Relaxed structures: TiTaNbCo9

Biaxial strain was applied to TiTaNbCo9 in the (100) plane. Positive strain is tensile. The atoms and the rest of the lattice relaxed, so that the only stress is the imposed one.

TiTaNbCo9 (P4mm), -1.6% biaxial strain in the (100) plane, relaxed in PBE (VASP):
{"group": "Pmm2", "cell": {"a": 3.557, "b": 3.672, "c": 10.649}, "sites": [["Co", "1b", 0, 0.5, 0.1669], ["Co", "1b", 0, 0.5, 0.5035], ["Co", "1b", 0, 0.5, 0.8295], ["Co", "1c", 0.5, 0, 0.1671], ["Co", "1c", 0.5, 0, 0.5037], ["Co", "1c", 0.5, 0, 0.8292], ["Co", "1d", 0.5, 0.5, 0.3345], ["Co", "1d", 0.5, 0.5, 0.6664], ["Co", "1d", 0.5, 0.5, 0.9989], ["Nb", "1a", 0, 0, 0.3364], ["Ta", "1a", 0, 0, 0.9971], ["Ti", "1a", 0, 0, 0.6668]]}

TiTaNbCo9 (P4mm), -0.8% biaxial strain in the (100) plane, relaxed in PBE (VASP):
{"group": "Pmm2", "cell": {"a": 3.586, "b": 3.643, "c": 10.735}, "sites": [["Co", "1b", 0, 0.5, 0.1669], ["Co", "1b", 0, 0.5, 0.5034], ["Co", "1b", 0, 0.5, 0.8296], ["Co", "1c", 0.5, 0, 0.167], ["Co", "1c", 0.5, 0, 0.5035], ["Co", "1c", 0.5, 0, 0.8295], ["Co", "1d", 0.5, 0.5, 0.3344], ["Co", "1d", 0.5, 0.5, 0.6665], ["Co", "1d", 0.5, 0.5, 0.999], ["Nb", "1a", 0, 0, 0.3364], ["Ta", "1a", 0, 0, 0.9971], ["Ti", "1a", 0, 0, 0.6668]]}

TiTaNbCo9 (P4mm), +0.8% biaxial strain in the (100) plane, relaxed in PBE (VASP):
{"group": "Pmm2", "cell": {"a": 3.587, "b": 3.644, "c": 10.908}, "sites": [["Co", "1b", 0, 0.5, 0.1699], ["Co", "1b", 0, 0.5, 0.497], ["Co", "1b", 0, 0.5, 0.8332], ["Co", "1c", 0.5, 0, 0.1701], ["Co", "1c", 0.5, 0, 0.4969], ["Co", "1c", 0.5, 0, 0.8331], ["Co", "1d", 0.5, 0.5, 0.0008], ["Co", "1d", 0.5, 0.5, 0.3335], ["Co", "1d", 0.5, 0.5, 0.6659], ["Nb", "1a", 0, 0, 0.6638], ["Ta", "1a", 0, 0, 0.0028], ["Ti", "1a", 0, 0, 0.3332]]}

TiTaNbCo9 (P4mm), +1.6% biaxial strain in the (100) plane, relaxed in PBE (VASP):
{"group": "Pmm2", "cell": {"a": 3.56, "b": 3.673, "c": 10.995}, "sites": [["Co", "1b", 0, 0.5, 0.1697], ["Co", "1b", 0, 0.5, 0.4971], ["Co", "1b", 0, 0.5, 0.8332], ["Co", "1c", 0.5, 0, 0.17], ["Co", "1c", 0.5, 0, 0.497], ["Co", "1c", 0.5, 0, 0.8331], ["Co", "1d", 0.5, 0.5, 0.0007], ["Co", "1d", 0.5, 0.5, 0.3335], ["Co", "1d", 0.5, 0.5, 0.666], ["Nb", "1a", 0, 0, 0.6638], ["Ta", "1a", 0, 0, 0.0027], ["Ti", "1a", 0, 0, 0.3332]]}

TiTaNbCo9 (P4mm), +1.6% biaxial strain in the (100) plane, other dimensions held, relaxed in PBE (VASP):
{"group": "Pmm2", "cell": {"a": 3.615, "b": 3.673, "c": 10.995}, "sites": [["Co", "1b", 0, 0.5, 0.1696], ["Co", "1b", 0, 0.5, 0.4973], ["Co", "1b", 0, 0.5, 0.8332], ["Co", "1c", 0.5, 0, 0.1697], ["Co", "1c", 0.5, 0, 0.4972], ["Co", "1c", 0.5, 0, 0.8332], ["Co", "1d", 0.5, 0.5, 0.0007], ["Co", "1d", 0.5, 0.5, 0.3335], ["Co", "1d", 0.5, 0.5, 0.666], ["Nb", "1a", 0, 0, 0.6639], ["Ta", "1a", 0, 0, 0.0027], ["Ti", "1a", 0, 0, 0.3331]]}
